Relaxed structures: MgMnTe2

In MgMnTe2, one Mn atom in 8 was replaced by Fe, Ag or Bi. All runs used one cell of 32 atoms, in which the atoms and the lattice relaxed.

Fe substituting for Mn in MgMnTe2 (P-4m2), 1 in 8, spin-polarized, relaxed in PBE:
{"group": "I-4m2", "cell": {"a": 9.014, "c": 25.557}, "sites": [["Fe", "2b", 0, 0, 0.5], ["Mg", "16j", 0.249, 0.2492, 0.3755], ["Mn", "2a", 0, 0, 0], ["Mn", "2c", 0, 0.5, 0.25], ["Mn", "2d", 0, 0.5, 0.75], ["Mn", "4e", 0, 0, 0.2494], ["Mn", "4f", 0, 0.5, 0.0008], ["Te", "8i", 0, 0.2445, 0.4418], ["Te", "8i", 0, 0.2495, 0.6906], ["Te", "8i", 0, 0.2507, 0.1898], ["Te", "8i", 0, 0.2508, 0.9408]]}

Ag substituting for Mn in MgMnTe2 (P-4m2), 1 in 8, spin-polarized, relaxed in PBE:
{"group": "I-4m2", "cell": {"a": 9.03, "c": 25.669}, "sites": [["Ag", "2b", 0, 0, 0.5], ["Mg", "16j", 0.248, 0.2492, 0.1252], ["Mn", "2a", 0, 0, 0], ["Mn", "2c", 0, 0.5, 0.25], ["Mn", "2d", 0, 0.5, 0.75], ["Mn", "4e", 0, 0, 0.2515], ["Mn", "4f", 0, 0.5, 0.0009], ["Te", "8i", 0, 0.2479, 0.1915], ["Te", "8i", 0, 0.2508, 0.6899], ["Te", "8i", 0, 0.2511, 0.9409], ["Te", "8i", 0, 0.2577, 0.4389]]}

Bi substituting for Mn in MgMnTe2 (P-4m2), 1 in 8, spin-polarized, relaxed in PBE:
{"group": "I-4m2", "cell": {"a": 9.16, "c": 25.51}, "sites": [["Bi", "2b", 0, 0, 0.5], ["Mg", "16j", 0.2444, 0.2457, 0.8729], ["Mn", "2a", 0, 0, 0], ["Mn", "2c", 0, 0.5, 0.25], ["Mn", "2d", 0, 0.5, 0.75], ["Mn", "4e", 0, 0, 0.2532], ["Mn", "4f", 0, 0.5, 0.5039], ["Te", "8i", 0, 0.2466, 0.1935], ["Te", "8i", 0, 0.247, 0.9396], ["Te", "8i", 0, 0.2524, 0.6895], ["Te", "8i", 0, 0.2821, 0.4342]]}
